Relaxed structures: InAlO3

Films of InAlO3 with (11-20) faces were cut to different thicknesses. Each has the bulk's composition, and bare surfaces. Indices refer to the conventional cell of the ordered crystal (R3c). The in-plane lattice was held at the bulk's, and all atoms relaxed.

InAlO3 (R3c), relaxed in HSE06:
{"group": "R3c", "cell": {"a": 5.129, "c": 13.351}, "sites": [["Al", "6a", 0, 0, 0.3509], ["In", "6a", 0, 0, 0.1311], ["O", "18b", 0.0657, 0.344, 0.9227]]}

The (11-20) surface of InAlO3 (R3c), 5.1 Å film, relaxed in HSE06:
20
Lattice="7.4092 -0.0163 0 -0.2956 5.3385 0 0 0 17.6901" pbc="T T F"
O 0.853 2.794 6.697
O 4.191 4.648 6.875
O 6.654 0.688 7.031
In 6.457 3.931 7.212
In 2.597 3.612 7.601
Al 0.86 1.281 7.714
Al 4.926 0.825 7.789
O 2.983 1.403 7.917
O 5.313 2.576 8.337
O 0.734 4.854 8.365
O 0.882 2.185 9.325
O 5.165 5.245 9.353
O 2.835 4.072 9.774
Al 4.778 3.494 9.901
Al 0.712 3.95 9.977
In 2.745 0.943 10.089
In 6.605 1.261 10.478
O 6.506 3.357 10.659
O 4.339 1.979 10.815
O 1 0.125 10.993

The (11-20) surface of InAlO3 (R3c), 5.1 Å film, relaxed in PBEsol:
20
Lattice="7.4231 0.0001 0 -0.2843 5.3409 0 0 0 17.6901" pbc="T T F"
O 0.863 2.796 6.677
O 4.218 4.656 6.855
O 6.665 0.715 7.02
In 6.474 3.944 7.216
In 2.609 3.629 7.598
Al 0.871 1.282 7.705
Al 4.931 0.839 7.78
O 2.988 1.403 7.896
O 5.32 2.583 8.347
O 0.754 4.857 8.361
O 0.896 2.187 9.329
O 5.178 5.254 9.343
O 2.846 4.073 9.794
Al 4.789 3.51 9.91
Al 0.729 3.953 9.985
In 2.751 0.958 10.092
In 6.616 1.274 10.474
O 6.523 3.386 10.67
O 4.36 1.985 10.835
O 1.005 0.126 11.013

The (11-20) surface of InAlO3 (R3c), 5.1 Å film, relaxed in r2SCAN:
20
Lattice="7.4153 -0.0008 0 -0.2847 5.3357 0 0 0 17.6901" pbc="T T F"
O 0.864 2.79 6.688
O 4.218 4.653 6.86
O 6.658 0.717 7.031
In 6.461 3.941 7.209
In 2.609 3.621 7.594
Al 0.865 1.278 7.709
Al 4.927 0.842 7.781
O 2.993 1.396 7.907
O 5.312 2.584 8.35
O 0.746 4.852 8.366
O 0.888 2.184 9.324
O 5.17 5.252 9.34
O 2.85 4.063 9.783
Al 4.785 3.51 9.909
Al 0.723 3.946 9.981
In 2.752 0.953 10.096
In 6.603 1.273 10.481
O 6.516 3.385 10.659
O 4.36 1.985 10.83
O 1.006 0.123 11.002

The (11-20) surface of InAlO3 (R3c), 7.7 Å film, relaxed in HSE06:
30
Lattice="7.4092 -0.0163 0 -0.2956 5.3385 0 0 0 20.2638" pbc="T T F"
O 0.844 2.732 6.65
O 4.149 4.648 6.747
O 6.677 0.569 6.997
In 6.491 3.843 7.261
In 2.6 3.596 7.461
Al 0.871 1.199 7.649
Al 4.899 0.795 7.665
O 2.907 1.389 7.851
O 5.345 2.487 8.308
O 0.782 4.798 8.375
O 5.237 0.024 9.273
O 0.707 2.114 9.262
O 2.839 3.665 9.646
In 2.675 1.483 10.018
Al 0.919 3.917 9.997
In 6.379 1.474 10.245
Al 4.623 3.909 10.266
O 6.544 3.657 10.617
O 1.533 0.032 10.991
O 4.411 2.106 11.002
O 4.487 4.789 11.889
O 1.641 2.496 11.956
O 6.612 1.381 12.412
Al 1.194 0.803 12.599
Al 4.576 1.19 12.615
In 6.304 3.588 12.802
In 2.786 3.851 13.003
O 2.973 0.577 13.267
O 0.445 4.657 13.516
O 4.549 2.723 13.614

The (11-20) surface of InAlO3 (R3c), 10.3 Å film, relaxed in HSE06:
40
Lattice="7.4092 -0.0163 0 -0.2956 5.3385 0 0 0 22.8375" pbc="T T F"
O 0.828 2.713 6.666
O 4.136 4.616 6.724
O 6.674 0.547 7.032
In 6.515 3.827 7.324
In 2.571 3.592 7.456
Al 4.862 0.762 7.645
Al 0.88 1.167 7.672
O 2.903 1.347 7.83
O 5.324 2.475 8.342
O 0.777 4.774 8.467
O 5.174 0 9.254
O 0.708 2.069 9.261
O 2.851 3.608 9.591
In 2.706 1.417 10.009
Al 0.981 3.847 10.136
In 6.349 1.476 10.158
Al 4.58 3.849 10.2
O 6.517 3.681 10.632
O 4.425 2.099 11.025
O 1.669 0.018 11.152
O 1.522 2.688 11.685
O 4.277 4.769 11.812
O 6.664 1.012 12.206
Al 4.728 1.179 12.638
Al 1.129 1.178 12.702
In 6.202 4.145 12.68
In 2.558 4.086 12.828
O 2.999 0.938 13.247
O 5.027 2.67 13.583
O 0.56 4.738 13.577
O 0.925 2.105 14.37
O 5.176 5.145 14.495
O 2.755 4.016 15.008
Al 4.715 3.431 15.193
Al 0.732 3.836 15.165
In 2.719 0.923 15.382
In 6.663 1.158 15.513
O 6.526 3.216 15.805
O 4.284 1.947 16.114
O 0.976 0.043 16.171
